Pb5Cd5Se8Te2 (Cm)

Pb5Cd5Se8Te2 was built from Pb5Zn5Se8Te2 (Cm; itself made from Zn5Se4Te by substitution) by replacing Zn by Cd.

How was it computed?
The geometry is from PBEsol (VASP, 450 eV cutoff) under symmetry constraints. Single-point runs followed with the hybrid HSE06 (VASP).

Computing times, on virtual CPUs of a shared Intel Xeon server
Method | k-points | One run
PBEsol (VASP) | 5×2×5 | 3.9 min on 6 CPUs
HSE06 (VASP) | 3×1×3 | 5.6 min on 8 CPUs
One run is the wall time to compute the 20-atom cell from scratch, at fixed geometry with those k-points, plus any analysis of its bands, orbitals and charges, which differs between methods.

An atom moved by 1.5 Å as the cell relaxed, so its bonds may not be those that it was built with. The cell's proportions changed by 46% as it relaxed. The HSE06 k-mesh misses a band edge, which was reached by a step of 0.60 eV along the PBEsol bands. Spin-orbit coupling is left out of the properties listed below, though the crystal holds Pb and Te.

Where are the atoms?
The crystal is monoclinic (Cm). Its primitive cell in extended XYZ format, in Å:
20
Lattice="0 4.3584 0 -2.0862 0 8.0397 17.6688 -2.1792 -0.7027" pbc="T T T"
Cd 12.708 0 4.26
Cd 1.587 2.179 7.102
Cd 9.781 2.179 2.39
Cd -0.896 0 3.721
Cd 2.569 2.179 3.244
Se 11.127 0 6.406
Se 14.219 2.179 3.994
Se 0.31 2.179 4.642
Se 3.015 0 7.054
Se 11.228 0 2.043
Se 16.074 2.179 0.47
Se 1.645 2.179 0.714
Se 4.05 0 3.246
Te 7.799 2.179 4.366
Te 8.148 2.179 0.008
Pb 5.749 0 5.587
Pb 9.312 2.179 6.988
Pb -1.582 0 7.32
Pb 6.514 0 1.48
Pb 14.277 0 1.049

What does the calculation predict?
Band gap (eV): PBEsol gives 0.88, HSE06 gives 1.61
Formation energy (eV/atom): PBEsol gives −0.398
Volume per atom (Å³): PBEsol gives 30.64

In PBEsol the gap is indirect; the valence edge is mainly Se p and Te p. The machine-learned potential MACE-MPA-0 disagrees on the volume per atom, giving 33.67 Å³. mBJ in the program VASP has no result, as it failed a test of convergence.

What is known of its stability?
At 0 K, the machine-learned potential MACE-MPA-0 finds no imaginary vibration in a supercell of 40 atoms.